Relaxed structures: Pb2CdS2Se

Shear strain was applied to Pb2CdS2Se between [001] and [100]. The strain is the decrease of the right angle between them, in hundredths of a radian. Indices refer to the conventional cell of the ordered crystal (Imm2). Only the atoms relaxed in the strained cells.

Pb2CdS2Se (Imm2), unstable to distortion according to a learned potential, relaxed in PBEsol:
{"group": "Imm2", "cell": {"a": 4.061, "b": 5.93, "c": 12.281}, "sites": [["Cd", "2a", 0, 0, 0.3408], ["Pb", "2a", 0, 0, 0.6664], ["Pb", "2a", 0, 0, 0.9942], ["S", "2b", 0, 0.5, 0.3313], ["S", "2b", 0, 0.5, 0.9828], ["Se", "2b", 0, 0.5, 0.6847]]}

Pb2CdS2Se (Imm2), unstable to distortion according to a learned potential, relaxed in r2SCAN:
{"group": "Imm2", "cell": {"a": 4.096, "b": 5.999, "c": 12.463}, "sites": [["Cd", "2a", 0, 0, 0.3404], ["Pb", "2a", 0, 0, 0.6674], ["Pb", "2a", 0, 0, 0.9936], ["S", "2b", 0, 0.5, 0.3316], ["S", "2b", 0, 0.5, 0.9824], ["Se", "2b", 0, 0.5, 0.6845]]}

Pb2CdS2Se (Imm2), +0.75% shear strain between [001] and [100], relaxed in HSE06:
{"group": "Cm", "cell": {"a": 13.069, "b": 6.002, "c": 4.096, "beta": 107.83}, "sites": [["Cd", "2a", 0.1593, 0.5, 0.6592], ["Pb", "2a", 0.0066, 0, 0.0064], ["Pb", "2a", 0.3321, 0, 0.3315], ["S", "2a", 0.0176, 0.5, 0.0144], ["S", "2a", 0.1686, 0, 0.6687], ["Se", "2a", 0.3158, 0.5, 0.3198]]}

Pb2CdS2Se (Imm2), +0.75% shear strain between [001] and [100], relaxed in PBEsol:
{"group": "Cm", "cell": {"a": 12.906, "b": 5.93, "c": 4.061, "beta": 107.91}, "sites": [["Cd", "2a", 0.1592, 0.5, 0.6592], ["Pb", "2a", 0.0058, 0, 0.0062], ["Pb", "2a", 0.3336, 0, 0.3327], ["S", "2a", 0.0172, 0.5, 0.0147], ["S", "2a", 0.1687, 0, 0.6687], ["Se", "2a", 0.3154, 0.5, 0.3184]]}

Pb2CdS2Se (Imm2), +0.75% shear strain between [001] and [100], relaxed in r2SCAN:
{"group": "Cm", "cell": {"a": 13.089, "b": 6.0, "c": 4.096, "beta": 107.81}, "sites": [["Cd", "2a", 0.1596, 0.5, 0.6595], ["Pb", "2a", 0.0064, 0, 0.0065], ["Pb", "2a", 0.3326, 0, 0.3319], ["S", "2a", 0.0175, 0.5, 0.0146], ["S", "2a", 0.1684, 0, 0.6685], ["Se", "2a", 0.3155, 0.5, 0.3191]]}

Pb2CdS2Se (Imm2), +1.5% shear strain between [001] and [100], relaxed in HSE06:
{"group": "Cm", "cell": {"a": 13.04, "b": 6.002, "c": 4.096, "beta": 107.44}, "sites": [["Cd", "2a", 0.1593, 0.5, 0.659], ["Pb", "2a", 0.0066, 0, 0.0062], ["Pb", "2a", 0.3321, 0, 0.3309], ["S", "2a", 0.0176, 0.5, 0.0111], ["S", "2a", 0.1686, 0, 0.6688], ["Se", "2a", 0.3159, 0.5, 0.324]]}

Pb2CdS2Se (Imm2), +1.5% shear strain between [001] and [100], relaxed in PBEsol:
{"group": "Cm", "cell": {"a": 12.877, "b": 5.93, "c": 4.061, "beta": 107.52}, "sites": [["Cd", "2a", 0.1592, 0.5, 0.6592], ["Pb", "2a", 0.0058, 0, 0.0066], ["Pb", "2a", 0.3336, 0, 0.3319], ["S", "2a", 0.0171, 0.5, 0.0122], ["S", "2a", 0.1687, 0, 0.6687], ["Se", "2a", 0.3154, 0.5, 0.3215]]}

Pb2CdS2Se (Imm2), +1.5% shear strain between [001] and [100], relaxed in r2SCAN:
{"group": "Cm", "cell": {"a": 13.06, "b": 6.0, "c": 4.096, "beta": 107.42}, "sites": [["Cd", "2a", 0.1595, 0.5, 0.6594], ["Pb", "2a", 0.0063, 0, 0.0065], ["Pb", "2a", 0.3326, 0, 0.3311], ["S", "2a", 0.0175, 0.5, 0.0117], ["S", "2a", 0.1684, 0, 0.6685], ["Se", "2a", 0.3156, 0.5, 0.3227]]}

Pb2CdS2Se (Imm2), +2.25% shear strain between [001] and [100], relaxed in HSE06:
{"group": "Cm", "cell": {"a": 13.011, "b": 6.002, "c": 4.096, "beta": 107.06}, "sites": [["Cd", "2a", 0.1592, 0.5, 0.6587], ["Pb", "2a", 0.0065, 0, 0.0059], ["Pb", "2a", 0.332, 0, 0.3301], ["S", "2a", 0.0175, 0.5, 0.008], ["S", "2a", 0.1686, 0, 0.669], ["Se", "2a", 0.3162, 0.5, 0.3282]]}

Pb2CdS2Se (Imm2), +2.25% shear strain between [001] and [100], relaxed in PBEsol:
{"group": "Cm", "cell": {"a": 12.849, "b": 5.93, "c": 4.061, "beta": 107.13}, "sites": [["Cd", "2a", 0.1592, 0.5, 0.6591], ["Pb", "2a", 0.0058, 0, 0.0069], ["Pb", "2a", 0.3336, 0, 0.331], ["S", "2a", 0.0171, 0.5, 0.0097], ["S", "2a", 0.1687, 0, 0.6687], ["Se", "2a", 0.3156, 0.5, 0.3246]]}

Pb2CdS2Se (Imm2), +2.25% shear strain between [001] and [100], relaxed in r2SCAN:
{"group": "Cm", "cell": {"a": 13.031, "b": 6.0, "c": 4.096, "beta": 107.03}, "sites": [["Cd", "2a", 0.1595, 0.5, 0.6593], ["Pb", "2a", 0.0063, 0, 0.0066], ["Pb", "2a", 0.3325, 0, 0.3302], ["S", "2a", 0.0174, 0.5, 0.0088], ["S", "2a", 0.1685, 0, 0.6687], ["Se", "2a", 0.3158, 0.5, 0.3264]]}
